Relaxed structures: Pt3Ag

The amount of Y in Pt3Ag was varied, by putting it in place of one Ag atom in cells of 32 and 16 atoms. In each cell the atoms and the lattice relaxed.

Pt3Ag (Pm-3m), relaxed in optB88-vdW (VASP):
{"group": "Pm-3m", "cell": {"a": 4.005}, "sites": [["Ag", "1a", 0, 0, 0], ["Pt", "3c", 0, 0.5, 0.5]]}

Pt3Ag (Pm-3m), relaxed in vdW-DF-C09 (SIESTA):
{"group": "Pm-3m", "cell": {"a": 3.952}, "sites": [["Ag", "1a", 0, 0, 0], ["Pt", "3c", 0, 0.5, 0.5]]}

Y substituting for Ag in Pt3Ag (Pm-3m), 12.5% Y, relaxed in r2SCAN (our DFT code):
{"group": "Pm-3m", "cell": {"a": 7.974}, "sites": [["Ag", "1b", 0.5, 0.5, 0.5], ["Ag", "3c", 0, 0.5, 0.5], ["Ag", "3d", 0, 0, 0.5], ["Pt", "12i", 0, 0.2529, 0.2529], ["Pt", "12j", 0.2507, 0.2507, 0.5], ["Y", "1a", 0, 0, 0]]}

Y substituting for Ag in Pt3Ag (Pm-3m), 12.5% Y, relaxed in PBEsol (our DFT code):
{"group": "Pm-3m", "cell": {"a": 7.915}, "sites": [["Ag", "1b", 0.5, 0.5, 0.5], ["Ag", "3c", 0, 0.5, 0.5], ["Ag", "3d", 0, 0, 0.5], ["Pt", "12i", 0, 0.2527, 0.2527], ["Pt", "12j", 0.2506, 0.2506, 0.5], ["Y", "1a", 0, 0, 0]]}

Y substituting for Ag in Pt3Ag (Pm-3m), 12.5% Y, relaxed in optB88-vdW (VASP):
{"group": "Pm-3m", "cell": {"a": 8.045}, "sites": [["Ag", "1b", 0.5, 0.5, 0.5], ["Ag", "3c", 0, 0.5, 0.5], ["Ag", "3d", 0, 0, 0.5], ["Pt", "12i", 0, 0.2526, 0.2526], ["Pt", "12j", 0.2506, 0.2506, 0.5], ["Y", "1a", 0, 0, 0]]}

Y substituting for Ag in Pt3Ag (Pm-3m), 12.5% Y, relaxed in SCAN (VASP):
{"group": "Pm-3m", "cell": {"a": 7.896}, "sites": [["Ag", "1b", 0.5, 0.5, 0.5], ["Ag", "3c", 0, 0.5, 0.5], ["Ag", "3d", 0, 0, 0.5], ["Pt", "12i", 0, 0.2531, 0.2531], ["Pt", "12j", 0.2506, 0.2506, 0.5], ["Y", "1a", 0, 0, 0]]}

Y substituting for Ag in Pt3Ag (Pm-3m), 12.5% Y, relaxed in HSE06 (our DFT code):
{"group": "Pm-3m", "cell": {"a": 7.958}, "sites": [["Ag", "1b", 0.5, 0.5, 0.5], ["Ag", "3c", 0, 0.5, 0.5], ["Ag", "3d", 0, 0, 0.5], ["Pt", "12i", 0, 0.2527, 0.2527], ["Pt", "12j", 0.2507, 0.2507, 0.5], ["Y", "1a", 0, 0, 0]]}

Y substituting for Ag in Pt3Ag (Pm-3m), 12.5% Y, relaxed in vdW-DF-C09 (SIESTA):
{"group": "Pm-3m", "cell": {"a": 7.94}, "sites": [["Ag", "1b", 0.5, 0.5, 0.5], ["Ag", "3c", 0, 0.5, 0.5], ["Ag", "3d", 0, 0, 0.5], ["Pt", "12i", 0, 0.2524, 0.2524], ["Pt", "12j", 0.2506, 0.2506, 0.5], ["Y", "1a", 0, 0, 0]]}

Y substituting for Ag in Pt3Ag (Pm-3m), 25% Y, relaxed in r2SCAN (our DFT code):
{"group": "Im-3m", "cell": {"a": 8.009}, "sites": [["Ag", "6b", 0, 0, 0.5], ["Pt", "24h", 0, 0.2523, 0.2523], ["Y", "2a", 0, 0, 0]]}

Y substituting for Ag in Pt3Ag (Pm-3m), 25% Y, relaxed in PBEsol (our DFT code):
{"group": "Im-3m", "cell": {"a": 7.949}, "sites": [["Ag", "6b", 0, 0, 0.5], ["Pt", "24h", 0, 0.2522, 0.2522], ["Y", "2a", 0, 0, 0]]}

Y substituting for Ag in Pt3Ag (Pm-3m), 25% Y, relaxed in optB88-vdW (VASP):
{"group": "Im-3m", "cell": {"a": 8.078}, "sites": [["Ag", "6b", 0, 0, 0.5], ["Pt", "24h", 0, 0.252, 0.252], ["Y", "2a", 0, 0, 0]]}

Y substituting for Ag in Pt3Ag (Pm-3m), 25% Y, relaxed in SCAN (VASP):
{"group": "Im-3m", "cell": {"a": 7.931}, "sites": [["Ag", "6b", 0, 0, 0.5], ["Pt", "24h", 0, 0.2525, 0.2525], ["Y", "2a", 0, 0, 0]]}

Y substituting for Ag in Pt3Ag (Pm-3m), 25% Y, relaxed in HSE06 (our DFT code):
{"group": "Im-3m", "cell": {"a": 7.992}, "sites": [["Ag", "6b", 0, 0, 0.5], ["Pt", "24h", 0, 0.252, 0.252], ["Y", "2a", 0, 0, 0]]}

Y substituting for Ag in Pt3Ag (Pm-3m), 25% Y, relaxed in vdW-DF-C09 (SIESTA):
{"group": "Im-3m", "cell": {"a": 7.976}, "sites": [["Ag", "6b", 0, 0, 0.5], ["Pt", "24h", 0, 0.252, 0.252], ["Y", "2a", 0, 0, 0]]}
